EuMn2Zn10 (Cmcm)

The starting structure is that of TbRu2Al10 (Cmcm), with Tb replaced by Eu, Ru replaced by Mn, and Al replaced by Zn.

Method
VASP relaxed the atoms and the lattice in PBE+U, with PBE PAW potentials (Mn_pv, Zn, Eu), a 520 eV cutoff, Gaussian smearing of 0.1 eV, U = 6 eV on Eu f and 4×4×3 k-points along the computed cell's own vectors. The spins are collinear and spin–orbit coupling is left out, so no moment has an orbital part. An atom's moment is the part within a sphere round it, so the atoms' moments needn't add up to the cell's. In a test, such moments on V to Ni lay typically 0.2 to 0.4 μB from measured ordered moments. In a test, a search of spin orders like the one below ended with antiparallel spins for three in four known antiferromagnets, and with parallel ones for seven in eight ferromagnets.

Computing times, on virtual CPUs of a shared server
Method | k-points | Work | Runs | Total CPU time
PBE+U (VASP) | 4×4×3 | 1 cell of 26 atoms, relaxed | 6 | 36 h
A total includes any relaxation, mostly from another method's geometry, and further runs for band edges, spin states, other properties or references, whose cells and meshes can differ.

The PBE+U formation energy is against the pure elements, each relaxed by the same method, and has no fitted corrections. In a test on known compounds, such values lay typically 0.05 eV per atom from measured enthalpies, and over 0.18 in one case of ten. It doesn't show whether the crystal is stable against other compounds.

Results
Net spin moment of the 26-atom cell: PBE+U gives 28.43 μB
Formation energy: PBE+U gives −0.069 eV/atom
Volume: PBE+U gives 16.48 Å³ per atom

In PBE+U the state given has parallel spins, and no gap or one of under 0.1 eV. Its spins started with sizes of 4 μB on Mn and 7 μB on Eu. The crystal was first relaxed from a start with the spin of Eu opposed to those of the 3d metals, and two other patterns of signs were then tried at that geometry. The lower lay 3 meV per atom of Eu or Mn below the first state, so it was relaxed in its turn and is the one given. The first had antiparallel spins that don't cancel, with a net moment of 0.44 μB for this cell. So small a difference leaves the true order open. The relaxation kept the symmetry of the atoms and their starting spins. Any distortions of under 0.02 Å were then averaged out.

Structure
The crystal is orthorhombic (Cmcm). Its 26-atom cell in extended XYZ format, in Å:
26
Lattice="4.5201 -5.3409 0 4.5201 5.3409 0 0 0 8.8733" pbc="T T T"
Mn 2.26 2.67 4.437
Mn 2.26 2.67 0
Mn 2.26 -2.67 0
Mn 2.26 -2.67 4.437
Zn 4.52 -1.318 4.784
Zn 4.52 1.318 4.089
Zn 4.52 1.318 0.347
Zn 4.52 -1.318 8.526
Zn 2.136 0 4.437
Zn 6.904 0 4.437
Zn 6.904 0 0
Zn 2.136 0 0
Zn 4.52 -3.71 0.897
Zn 4.52 3.71 7.976
Zn 4.52 3.71 5.334
Zn 4.52 -3.71 3.54
Zn 6.582 -1.345 6.655
Zn 2.458 1.345 2.218
Zn 2.458 -1.345 6.655
Zn 6.582 1.345 2.218
Zn 3.158 1.356 6.655
Zn 5.882 -1.356 2.218
Zn 5.882 1.356 6.655
Zn 3.158 -1.356 2.218
Eu 4.52 -4.054 6.655
Eu 4.52 4.054 2.218

Spin moments in μB, in the same order of atoms:
PBE+U: 3.37 3.37 3.37 3.37 0.00 0.00 0.00 0.00 −0.03 −0.03 −0.03 −0.03 0.01 0.01 0.01 0.01 −0.01 −0.01 −0.01 −0.01 0.00 0.00 0.00 0.00 6.72 6.72